Relaxed structures: Co3AgCu3

In Co3AgCu3, a fraction x of the Ag atoms was replaced by Al. Every composition used one cell of 14 atoms with 2 of these sites, and the atoms and the lattice relaxed.

Co3AgCu3 (Cm), spin-polarized, relaxed in PBEsol (GPAW):
{"group": "Cm", "cell": {"a": 4.437, "b": 2.562, "c": 14.67, "beta": 95.92}, "sites": [["Ag", "2a", 0.3573, 0.5, 0.5728], ["Co", "2a", 0.0006, 0, 0.0025], ["Co", "2a", 0.212, 0.5, 0.1346], ["Co", "2a", 0.289, 0, 0.8704], ["Cu", "2a", 0.0756, 0.5, 0.7309], ["Cu", "2a", 0.1393, 0, 0.4143], ["Cu", "2a", 0.4261, 0, 0.2746]]}

Co3AlCu3 (Cm), spin-polarized, relaxed in PBEsol (GPAW):
{"group": "Cm", "cell": {"a": 4.416, "b": 2.54, "c": 14.391, "beta": 95.67}, "sites": [["Al", "2a", 0.3577, 0.5, 0.5725], ["Co", "2a", 0.0005, 0, 0.001], ["Co", "2a", 0.2114, 0.5, 0.1361], ["Co", "2a", 0.2892, 0, 0.8658], ["Cu", "2a", 0.074, 0.5, 0.7213], ["Cu", "2a", 0.1411, 0, 0.424], ["Cu", "2a", 0.4261, 0, 0.2794]]}
